OsRuSe4 (P21/c)

OsRuSe4 was derived from RuSe2 (Pa-3) by replacing 50% of the Ru by Os in an ordered pattern.

Method
VASP relaxed the cell in r2SCAN, with PBE PAW potentials (Se, Ru_pv, Os), a 450 eV cutoff, Gaussian smearing of 0.1 eV. That geometry also served for the hybrid HSE06 (VASP).

Computing times, on virtual CPUs of a shared Intel Xeon server
Method | k-points | One run
r2SCAN (VASP) | 6×6×6 | 3.2 min on 8 CPUs
LAK (VASP) | 6×6×6 | 8.3 min on 4 CPUs
mBEEF (VASP) | 6×6×6 | 4.8 min on 4 CPUs
HSE06 (VASP) | 3×3×3 | 11 min on 16 CPUs
HSE12 (VASP) | 3×3×3 | 13 min on 16 CPUs
One run is the wall time to compute the 12-atom cell from scratch, at fixed geometry with those k-points, plus any analysis of its bands, orbitals and charges, which differs between methods.

Spin-orbit coupling is left out of the properties listed below, though the crystal holds Os. The thermal expansion is from quasi-harmonic theory to first order, for the perfect crystal. Against 74 measured crystals, r2SCAN's mean coefficient was typically 10% off, and one time in ten 30% or more. PBEsol's was no worse, at 9% and 21%. The phonons were computed in supercells, with k-meshes of their own and a smearing of 0.3 eV. r2SCAN finds a gap in OsRuSe4, but PBEsol had decided which cells count as metals. The learned potential's expansion is only a rough guide: typically 10% off PBEsol's, and at times a third or more. A metal's electrons add a small part, which the learned potential leaves out.

Structure
{"space_group": "P21/c (No. 14)", "abc_angstrom": [5.976, 5.976, 5.976], "angles": [90, 90.11, 90], "sites": [["Se", "4e", 0.3793, 0.8796, 0.1198], ["Se", "4e", 0.1205, 0.3792, 0.1213], ["Os", "2a", 0, 0, 0], ["Ru", "2d", 0.5, 0, 0.5]]}

Properties
Band gap (eV): r2SCAN gives 0.16, HSE06 gives 0.77
Formation energy (eV/atom): r2SCAN gives −0.401
Volume per atom (Å³): r2SCAN gives 17.79
Mean linear thermal expansion coefficient at 300 K (10⁻⁶/K): r2SCAN gives 7.02

The hybrid HSE12 in the program VASP disagrees on the band gap, giving 1.04 eV.

Stability
At 0 K, r2SCAN finds no imaginary vibration at the zone centre.